Sr2Ca2In2N (I41/amd)

The starting structure is a calculated one, made by putting other elements into a structure from the Materials Project or the Crystallography Open Database and relaxing it with the learned potential PET-OMat.

Our DFT code relaxed the cell in r2SCAN, with our DFT code's soft PAW datasets, plane waves to 500 eV, Gaussian smearing of 0.1 eV. That geometry also served for the hybrid HSE06 (our DFT code). A copy was also relaxed with PBEsol (our DFT code).

Computing times, on virtual CPUs of a shared AMD EPYC server
Method | k-points | One run
r2SCAN (our DFT code) | 6×6×6 | 2.2 min on 1 CPU
r2SCAN (VASP) | 6×6×6 | not given
PBEsol (our DFT code) | 6×6×6 | 76 s on 1 CPU
r2SCAN+D3(BJ)-ATM (our DFT code) | 6×6×6 | 62 s on 1 CPU
HSE06 (our DFT code) | 6×6×6 | 92 s on 16 CPUs
One run is the wall time to compute the 14-atom cell from scratch, at fixed geometry with those k-points, plus any analysis of its bands, orbitals and charges, which differs between methods.

HSE06 tends to make a metal's bands too wide and its moments too large, so a GGA is often nearer to measurement. The density of states is a broadened average over interpolated bands, and can be 20% or more from the value at the Fermi level itself.

The crystal is tetragonal (I41/amd). Its primitive cell in extended XYZ format, in Å:
14
Lattice="0 -5.1934 0 -5.1934 0 0 2.5967 -2.5967 -14.2859" pbc="T T T"
N 0 -2.597 -7.143
N -2.597 -2.597 0
Ca -2.597 -2.597 -2.345
Ca 0 -2.597 -4.798
Ca 0 -2.597 -9.488
Ca 0 -5.193 -11.941
Sr 0 -5.193 -7.094
Sr -2.597 -5.193 -0.049
Sr -2.597 -5.193 -14.237
Sr -2.597 -2.597 -7.191
In 0 -5.193 -2.629
In -2.597 -5.193 -4.514
In -2.597 -5.193 -9.772
In -2.597 -2.597 -11.657

Property | Method and value
Formation energy (eV/atom) | r2SCAN gives −0.714, PBEsol gives −0.630
Volume per atom (Å³) | r2SCAN gives 27.52, PBEsol gives 26.69
Bulk modulus (GPa) | PBEsol gives 42
Density of states within 0.4 eV of E_F (states/eV per atom) | r2SCAN gives 0.37, HSE06 gives 0.31, PBEsol gives 0.42
Shear modulus (GPa) | PBEsol gives 31
Debye temperature from elasticity (K) | PBEsol gives 293

It has no band gap in r2SCAN. It has none in HSE06 either.

At 0 K, PBEsol finds no imaginary vibration at the zone centre.